Relaxed structures: SnSb2Se2Te2

The amount of Pb in SnSb2Se2Te2 was varied, by putting it in place of one Sb atom (3-fold site) in cells of 28 and 14 atoms. In each cell the atoms and the lattice relaxed.

SnSb2Se2Te2 (R3m), relaxed in r2SCAN+rVV10:
{"group": "R3m", "cell": {"a": 4.187, "c": 41.316}, "sites": [["Sb", "3a", 0, 0, 0.0001], ["Sb", "3a", 0, 0, 0.4316], ["Se", "3a", 0, 0, 0.1328], ["Se", "3a", 0, 0, 0.865], ["Sn", "3a", 0, 0, 0.565], ["Te", "3a", 0, 0, 0.2903], ["Te", "3a", 0, 0, 0.7152]]}

Pb substituting for Sb (3-fold site) in SnSb2Se2Te2 (R3m), 12.5% Pb, relaxed in r2SCAN+rVV10 (doubtful):
{"group": "R3m", "cell": {"a": 8.374, "c": 41.232}, "sites": [["Pb", "3a", 0, 0, 0.5678], ["Sb", "3a", 0, 0, 0.0005], ["Sb", "9b", 0.167, 0.3341, 0.3336], ["Sb", "9b", 0.17, 0.3401, 0.9004], ["Se", "3a", 0, 0, 0.1336], ["Se", "3a", 0, 0, 0.8661], ["Se", "9b", 0.0205, 0.5102, 0.8653], ["Se", "9b", 0.1668, 0.3336, 0.4688], ["Sn", "3a", 0, 0, 0.4352], ["Sn", "9b", 0.0009, 0.5005, 0.4345], ["Te", "3a", 0, 0, 0.2852], ["Te", "3a", 0, 0, 0.7104], ["Te", "9b", 0.1669, 0.3337, 0.0443], ["Te", "9b", 0.1682, 0.3363, 0.6203]]}

Pb substituting for Sb (3-fold site) in SnSb2Se2Te2 (R3m), 12.5% Pb, relaxed in rVV10:
{"group": "R3m", "cell": {"a": 8.58, "c": 41.323}, "sites": [["Pb", "3a", 0, 0, 0.0664], ["Sb", "3a", 0, 0, 0.5002], ["Sb", "9b", 0.167, 0.3341, 0.8334], ["Sb", "9b", 0.1697, 0.3395, 0.3985], ["Se", "3a", 0, 0, 0.3637], ["Se", "3a", 0, 0, 0.6358], ["Se", "9b", 0.0173, 0.5086, 0.3633], ["Se", "9b", 0.1669, 0.3339, 0.9714], ["Sn", "3a", 0, 0, 0.9374], ["Sn", "9b", 0.0008, 0.5004, 0.9364], ["Te", "3a", 0, 0, 0.2104], ["Te", "3a", 0, 0, 0.7846], ["Te", "9b", 0.167, 0.3341, 0.5444], ["Te", "9b", 0.1683, 0.3366, 0.1197]]}

Pb substituting for Sb (3-fold site) in SnSb2Se2Te2 (R3m), 25% Pb, relaxed in r2SCAN+rVV10:
14
Lattice="2.088 3.6165 0 -2.088 3.6165 0 -2.088 -1.2055 27.6572" pbc="T T T"
Te 0 4.822 1.646
Pb 0 2.411 4.223
Se -2.088 3.617 5.709
Se 0 4.822 8.332
Sn 0 2.411 9.694
Te -2.088 3.617 12.119
Sb -2.088 1.206 13.907
Te 0 2.411 15.916
Sb -2.088 3.617 17.978
Se -2.088 1.206 19.424
Se 0 2.411 22.006
Sn -2.088 3.617 23.435
Te -2.088 1.206 25.557
Sb 0 2.411 27.483

Pb substituting for Sb (3-fold site) in SnSb2Se2Te2 (R3m), 25% Pb, relaxed in rVV10:
14
Lattice="2.1431 3.712 0 -2.1431 3.712 0 -2.1431 -1.2373 27.6598" pbc="T T T"
Te 0 4.949 1.715
Pb 0 2.475 4.252
Se -2.143 3.712 5.755
Se 0 4.949 8.223
Sn 0 2.475 9.606
Te -2.143 3.712 12.107
Sb -2.143 1.237 13.911
Te 0 2.475 15.932
Sb -2.143 3.712 18.054
Se -2.143 1.237 19.516
Se 0 2.475 21.902
Sn -2.143 3.712 23.356
Te -2.143 1.237 25.598
Sb 0 2.475 27.522
